Relaxed structures: Ba2Sr3Al5Sn

In Ba2Sr3Al5Sn, one Al atom in 20 (3-fold site) was replaced by Zn, Ga or Cd. All runs used one cell of 44 atoms, in which the atoms and the lattice relaxed.

Ba2Sr3Al5Sn (P-6m2), relaxed in r2SCAN:
{"group": "P-6m2", "cell": {"a": 5.925, "c": 10.945}, "sites": [["Al", "2g", 0, 0, 0.3169], ["Al", "3k", 0.3508, 0.1754, 0.5], ["Ba", "2i", "2/3", "1/3", 0.1974], ["Sn", "1c", "1/3", "2/3", 0], ["Sr", "1a", 0, 0, 0], ["Sr", "2h", "1/3", "2/3", 0.3292]]}

Ba2Sr3Al5Sn (P-6m2), relaxed in PBEsol:
{"group": "P-6m2", "cell": {"a": 5.859, "c": 10.771}, "sites": [["Al", "2g", 0, 0, 0.3126], ["Al", "3k", 0.3501, 0.175, 0.5], ["Ba", "2i", "2/3", "1/3", 0.1978], ["Sn", "1c", "1/3", "2/3", 0], ["Sr", "1a", 0, 0, 0], ["Sr", "2h", "1/3", "2/3", 0.3286]]}

Ba2Sr3Al5Sn (P-6m2), relaxed in HSE06:
{"group": "P-6m2", "cell": {"a": 5.934, "c": 10.931}, "sites": [["Al", "2g", 0, 0, 0.3167], ["Al", "3k", 0.3513, 0.1757, 0.5], ["Ba", "2i", "2/3", "1/3", 0.198], ["Sn", "1c", "1/3", "2/3", 0], ["Sr", "1a", 0, 0, 0], ["Sr", "2h", "1/3", "2/3", 0.3297]]}

Ba2Sr3Al5Sn (P-6m2), relaxed in HSE12s:
{"group": "P-6m2", "cell": {"a": 5.937, "c": 10.936}, "sites": [["Al", "2g", 0, 0, 0.3169], ["Al", "3k", 0.3515, 0.1758, 0.5], ["Ba", "2i", "2/3", "1/3", 0.198], ["Sn", "1c", "1/3", "2/3", 0], ["Sr", "1a", 0, 0, 0], ["Sr", "2h", "1/3", "2/3", 0.3296]]}

Zn substituting for Al (3-fold site) in Ba2Sr3Al5Sn (P-6m2), 1 in 20, relaxed in r2SCAN:
{"group": "P3m1", "cell": {"a": 11.833, "c": 10.947}, "sites": [["Al", "1c", "2/3", "1/3", 0.3184], ["Al", "3d", 0.1667, 0.3334, 0.6831], ["Al", "3d", 0.1667, 0.3334, 0.3171], ["Al", "3d", 0.2542, 0.5085, 0.5003], ["Al", "3d", 0.4924, 0.2462, 0.5014], ["Al", "6e", 0.2546, 0.0087, 0.5], ["Ba", "1b", "1/3", "2/3", 0.1976], ["Ba", "1b", "1/3", "2/3", 0.8015], ["Ba", "3d", 0.332, 0.166, 0.1961], ["Ba", "3d", 0.3354, 0.1677, 0.8017], ["Sn", "1a", 0, 0, 0.9996], ["Sn", "3d", 0.5006, 0.0012, 0.0008], ["Sr", "1a", 0, 0, 0.3296], ["Sr", "1a", 0, 0, 0.6719], ["Sr", "1c", "2/3", "1/3", 0.9967], ["Sr", "3d", 0.1668, 0.3337, 0.9994], ["Sr", "3d", 0.5007, 0.0014, 0.3302], ["Sr", "3d", 0.5009, 0.0019, 0.6718], ["Zn", "1c", "2/3", "1/3", 0.6793]]}

Zn substituting for Al (3-fold site) in Ba2Sr3Al5Sn (P-6m2), 1 in 20, relaxed in PBEsol:
{"group": "P3m1", "cell": {"a": 11.712, "c": 10.759}, "sites": [["Al", "1a", 0, 0, 0.6862], ["Al", "3d", 0, 0.5, 0.6871], ["Al", "3d", 0.1742, 0.0871, 0.4987], ["Al", "3d", 0.1752, 0.5876, 0.4997], ["Al", "3d", 0.5, 0, 0.3127], ["Al", "6e", 0.412, 0.0874, 0.4999], ["Ba", "1b", "1/3", "2/3", 0.1991], ["Ba", "1b", "1/3", "2/3", 0.8019], ["Ba", "3d", 0.3319, 0.166, 0.1988], ["Ba", "3d", 0.3353, 0.1677, 0.8036], ["Sn", "1c", "2/3", "1/3", 0.0006], ["Sn", "3d", 0.1661, 0.3322, 0.9988], ["Sr", "1a", 0, 0, 0.004], ["Sr", "1c", "2/3", "1/3", 0.3278], ["Sr", "1c", "2/3", "1/3", 0.6708], ["Sr", "3d", 0.0006, 0.5003, 0.0005], ["Sr", "3d", 0.166, 0.3319, 0.3274], ["Sr", "3d", 0.166, 0.332, 0.6703], ["Zn", "1a", 0, 0, 0.3174]]}

Zn substituting for Al (3-fold site) in Ba2Sr3Al5Sn (P-6m2), 1 in 20, relaxed in HSE06:
{"group": "P3m1", "cell": {"a": 11.86, "c": 10.935}, "sites": [["Al", "1b", "1/3", "2/3", 0.3192], ["Al", "3d", 0.2455, 0.4909, 0.501], ["Al", "3d", 0.3335, 0.1667, 0.6834], ["Al", "3d", 0.3335, 0.1667, 0.3165], ["Al", "3d", 0.5087, 0.2543, 0.5001], ["Al", "6e", 0.0086, 0.2543, 0.4998], ["Ba", "1c", "2/3", "1/3", 0.1984], ["Ba", "1c", "2/3", "1/3", 0.8009], ["Ba", "3d", 0.1657, 0.3315, 0.1963], ["Ba", "3d", 0.167, 0.3339, 0.8017], ["Sn", "1a", 0, 0, 0.9993], ["Sn", "3d", 0.0016, 0.5008, 0.0008], ["Sr", "1a", 0, 0, 0.3298], ["Sr", "1a", 0, 0, 0.671], ["Sr", "1b", "1/3", "2/3", 0.9986], ["Sr", "3d", 0.0012, 0.5006, 0.6712], ["Sr", "3d", 0.0017, 0.5008, 0.3306], ["Sr", "3d", 0.3341, 0.167, 0.9994], ["Zn", "1b", "1/3", "2/3", 0.6808]]}

Zn substituting for Al (3-fold site) in Ba2Sr3Al5Sn (P-6m2), 1 in 20, relaxed in HSE12s:
{"group": "P3m1", "cell": {"a": 11.871, "c": 10.936}, "sites": [["Al", "1a", 0, 0, 0.6798], ["Al", "3d", 0.0002, 0.5001, 0.3169], ["Al", "3d", 0.0002, 0.5001, 0.6833], ["Al", "3d", 0.1756, 0.5878, 0.4999], ["Al", "3d", 0.1767, 0.0883, 0.4992], ["Al", "6e", 0.4124, 0.0878, 0.5002], ["Ba", "1b", "1/3", "2/3", 0.1992], ["Ba", "1b", "1/3", "2/3", 0.8015], ["Ba", "3d", 0.3335, 0.1667, 0.1983], ["Ba", "3d", 0.3356, 0.1678, 0.8035], ["Sn", "1c", "2/3", "1/3", 0.0008], ["Sn", "3d", 0.1658, 0.3315, 0.9992], ["Sr", "1a", 0, 0, 0.0006], ["Sr", "1c", "2/3", "1/3", 0.3292], ["Sr", "1c", "2/3", "1/3", 0.6703], ["Sr", "3d", 0.0009, 0.5004, 0.0006], ["Sr", "3d", 0.1658, 0.3316, 0.6695], ["Sr", "3d", 0.1662, 0.3324, 0.3288], ["Zn", "1a", 0, 0, 0.3195]]}

Ga substituting for Al (3-fold site) in Ba2Sr3Al5Sn (P-6m2), 1 in 20, relaxed in r2SCAN:
{"group": "P3m1", "cell": {"a": 11.831, "c": 10.938}, "sites": [["Al", "1b", "1/3", "2/3", 0.3151], ["Al", "3d", 0.2469, 0.4937, 0.5005], ["Al", "3d", 0.3332, 0.1666, 0.3174], ["Al", "3d", 0.3332, 0.1666, 0.6833], ["Al", "3d", 0.5087, 0.2543, 0.5004], ["Al", "6e", 0.0093, 0.2553, 0.5004], ["Ba", "1c", "2/3", "1/3", 0.1971], ["Ba", "1c", "2/3", "1/3", 0.8024], ["Ba", "3d", 0.1669, 0.3337, 0.197], ["Ba", "3d", 0.1675, 0.335, 0.8016], ["Ga", "1b", "1/3", "2/3", 0.6833], ["Sn", "1a", 0, 0, 0.0003], ["Sn", "3d", 0.5001, 0.0001, 0], ["Sr", "1a", 0, 0, 0.3299], ["Sr", "1a", 0, 0, 0.6714], ["Sr", "1b", "1/3", "2/3", 0.9958], ["Sr", "3d", 0.0016, 0.5008, 0.6712], ["Sr", "3d", 0.333, 0.1665, 0.9999], ["Sr", "3d", 0.5001, 0.0001, 0.3294]]}

Ga substituting for Al (3-fold site) in Ba2Sr3Al5Sn (P-6m2), 1 in 20, relaxed in PBEsol:
{"group": "P3m1", "cell": {"a": 11.704, "c": 10.758}, "sites": [["Al", "1c", "2/3", "1/3", 0.3108], ["Al", "3d", 0.0792, 0.1584, 0.5004], ["Al", "3d", 0.1667, 0.3334, 0.6878], ["Al", "3d", 0.1667, 0.3335, 0.3129], ["Al", "3d", 0.5801, 0.1602, 0.5004], ["Al", "6e", 0.0784, 0.4206, 0.5004], ["Ba", "1a", 0, 0, 0.1974], ["Ba", "1a", 0, 0, 0.8022], ["Ba", "3d", 0.5003, 0.0006, 0.1973], ["Ba", "3d", 0.5009, 0.0018, 0.8013], ["Ga", "1c", "2/3", "1/3", 0.6868], ["Sn", "1b", "1/3", "2/3", 0.0003], ["Sn", "3d", 0.3331, 0.1665, 0.0003], ["Sr", "1b", "1/3", "2/3", 0.3291], ["Sr", "1b", "1/3", "2/3", 0.6722], ["Sr", "1c", "2/3", "1/3", 0.9952], ["Sr", "3d", 0.1669, 0.3337, 0], ["Sr", "3d", 0.3332, 0.1666, 0.3288], ["Sr", "3d", 0.3348, 0.1674, 0.672]]}

Ga substituting for Al (3-fold site) in Ba2Sr3Al5Sn (P-6m2), 1 in 20, relaxed in HSE06:
{"group": "P3m1", "cell": {"a": 11.854, "c": 10.923}, "sites": [["Al", "1c", "2/3", "1/3", 0.315], ["Al", "3d", 0.1666, 0.3332, 0.6835], ["Al", "3d", 0.1666, 0.3332, 0.317], ["Al", "3d", 0.2545, 0.5089, 0.5003], ["Al", "3d", 0.493, 0.2465, 0.5003], ["Al", "6e", 0.2553, 0.0095, 0.5003], ["Ba", "1b", "1/3", "2/3", 0.1976], ["Ba", "1b", "1/3", "2/3", 0.8019], ["Ba", "3d", 0.3337, 0.1668, 0.1975], ["Ba", "3d", 0.3346, 0.1673, 0.8013], ["Ga", "1c", "2/3", "1/3", 0.6838], ["Sn", "1a", 0, 0, 0.0002], ["Sn", "3d", 0.0002, 0.5001, 0.0001], ["Sr", "1a", 0, 0, 0.3302], ["Sr", "1a", 0, 0, 0.6708], ["Sr", "1c", "2/3", "1/3", 0.9965], ["Sr", "3d", 0.0001, 0.5001, 0.3298], ["Sr", "3d", 0.1665, 0.3331, 0], ["Sr", "3d", 0.5006, 0.0013, 0.6708]]}

Ga substituting for Al (3-fold site) in Ba2Sr3Al5Sn (P-6m2), 1 in 20, relaxed in HSE12s:
{"group": "P3m1", "cell": {"a": 11.86, "c": 10.928}, "sites": [["Al", "1c", "2/3", "1/3", 0.3153], ["Al", "3d", 0.0788, 0.1576, 0.5003], ["Al", "3d", 0.1667, 0.3335, 0.6833], ["Al", "3d", 0.1667, 0.3335, 0.3172], ["Al", "3d", 0.5798, 0.1595, 0.5003], ["Al", "6e", 0.078, 0.421, 0.5003], ["Ba", "1a", 0, 0, 0.1976], ["Ba", "1a", 0, 0, 0.8019], ["Ba", "3d", 0.5002, 0.0003, 0.1976], ["Ba", "3d", 0.5006, 0.0011, 0.8013], ["Ga", "1c", "2/3", "1/3", 0.6837], ["Sn", "1b", "1/3", "2/3", 0.0002], ["Sn", "3d", 0.3331, 0.1666, 0.0001], ["Sr", "1b", "1/3", "2/3", 0.3301], ["Sr", "1b", "1/3", "2/3", 0.6709], ["Sr", "1c", "2/3", "1/3", 0.9966], ["Sr", "3d", 0.1668, 0.3336, 0], ["Sr", "3d", 0.3332, 0.1666, 0.3297], ["Sr", "3d", 0.3345, 0.1673, 0.6709]]}

Cd substituting for Al (3-fold site) in Ba2Sr3Al5Sn (P-6m2), 1 in 20, relaxed in r2SCAN:
{"group": "P3m1", "cell": {"a": 11.868, "c": 10.961}, "sites": [["Al", "1b", "1/3", "2/3", 0.3206], ["Al", "3d", 0.2434, 0.4867, 0.4979], ["Al", "3d", 0.3334, 0.1667, 0.3165], ["Al", "3d", 0.3335, 0.1667, 0.6827], ["Al", "3d", 0.5086, 0.2543, 0.4998], ["Al", "6e", 0.0079, 0.2535, 0.4994], ["Ba", "1c", "2/3", "1/3", 0.1973], ["Ba", "1c", "2/3", "1/3", 0.8024], ["Ba", "3d", 0.1655, 0.3309, 0.1961], ["Ba", "3d", 0.1655, 0.331, 0.8032], ["Cd", "1b", "1/3", "2/3", 0.6882], ["Sn", "1a", 0, 0, 0.9985], ["Sn", "3d", 0.0007, 0.5004, 0.0013], ["Sr", "1a", 0, 0, 0.3285], ["Sr", "1a", 0, 0, 0.6697], ["Sr", "1b", "1/3", "2/3", 0.0022], ["Sr", "3d", 0.0015, 0.5007, 0.3301], ["Sr", "3d", 0.3343, 0.1672, 0.9997], ["Sr", "3d", 0.5004, 0.0008, 0.6714]]}

Cd substituting for Al (3-fold site) in Ba2Sr3Al5Sn (P-6m2), 1 in 20, relaxed in PBEsol:
{"group": "P3m1", "cell": {"a": 11.74, "c": 10.781}, "sites": [["Al", "1b", "1/3", "2/3", 0.3155], ["Al", "3d", 0.244, 0.488, 0.4978], ["Al", "3d", 0.3334, 0.1667, 0.6869], ["Al", "3d", 0.3335, 0.1667, 0.3125], ["Al", "3d", 0.5086, 0.2543, 0.4998], ["Al", "6e", 0.0079, 0.2536, 0.4996], ["Ba", "1c", "2/3", "1/3", 0.1985], ["Ba", "1c", "2/3", "1/3", 0.801], ["Ba", "3d", 0.1651, 0.3302, 0.1965], ["Ba", "3d", 0.1652, 0.3304, 0.8024], ["Cd", "1b", "1/3", "2/3", 0.6918], ["Sn", "1a", 0, 0, 0.9984], ["Sn", "3d", 0.0007, 0.5003, 0.0015], ["Sr", "1a", 0, 0, 0.3283], ["Sr", "1a", 0, 0, 0.6702], ["Sr", "1b", "1/3", "2/3", 0.0024], ["Sr", "3d", 0.0014, 0.5007, 0.3296], ["Sr", "3d", 0.3348, 0.1674, 0.9996], ["Sr", "3d", 0.5006, 0.0013, 0.6721]]}

Cd substituting for Al (3-fold site) in Ba2Sr3Al5Sn (P-6m2), 1 in 20, relaxed in HSE06:
{"group": "P3m1", "cell": {"a": 11.891, "c": 10.951}, "sites": [["Al", "1c", "2/3", "1/3", 0.3213], ["Al", "3d", 0.1668, 0.3336, 0.3161], ["Al", "3d", 0.1668, 0.3336, 0.683], ["Al", "3d", 0.2544, 0.5088, 0.4997], ["Al", "3d", 0.4858, 0.2429, 0.4977], ["Al", "6e", 0.2533, 0.0078, 0.4993], ["Ba", "1b", "1/3", "2/3", 0.1986], ["Ba", "1b", "1/3", "2/3", 0.8016], ["Ba", "3d", 0.3302, 0.1651, 0.8026], ["Ba", "3d", 0.3306, 0.1653, 0.1966], ["Cd", "1c", "2/3", "1/3", 0.6885], ["Sn", "1a", 0, 0, 0.9985], ["Sn", "3d", 0.5006, 0.0013, 0.0012], ["Sr", "1a", 0, 0, 0.3289], ["Sr", "1a", 0, 0, 0.6691], ["Sr", "1c", "2/3", "1/3", 0.0037], ["Sr", "3d", 0.0013, 0.5007, 0.6709], ["Sr", "3d", 0.1673, 0.3347, 0.9996], ["Sr", "3d", 0.5009, 0.0018, 0.3305]]}

Cd substituting for Al (3-fold site) in Ba2Sr3Al5Sn (P-6m2), 1 in 20, relaxed in HSE12s:
{"group": "P3m1", "cell": {"a": 11.901, "c": 10.953}, "sites": [["Al", "1b", "1/3", "2/3", 0.3222], ["Al", "3d", 0.2425, 0.4851, 0.4976], ["Al", "3d", 0.3336, 0.1668, 0.6827], ["Al", "3d", 0.3336, 0.1668, 0.3163], ["Al", "3d", 0.509, 0.2545, 0.4997], ["Al", "6e", 0.0079, 0.2532, 0.4993], ["Ba", "1c", "2/3", "1/3", 0.1988], ["Ba", "1c", "2/3", "1/3", 0.8014], ["Ba", "3d", 0.1648, 0.3296, 0.8025], ["Ba", "3d", 0.1651, 0.3302, 0.1967], ["Cd", "1b", "1/3", "2/3", 0.6882], ["Sn", "1a", 0, 0, 0.9985], ["Sn", "3d", 0.0014, 0.5007, 0.0011], ["Sr", "1a", 0, 0, 0.3289], ["Sr", "1a", 0, 0, 0.6691], ["Sr", "1b", "1/3", "2/3", 0.0043], ["Sr", "3d", 0.0018, 0.5009, 0.3304], ["Sr", "3d", 0.3348, 0.1674, 0.9996], ["Sr", "3d", 0.5008, 0.0016, 0.6709]]}
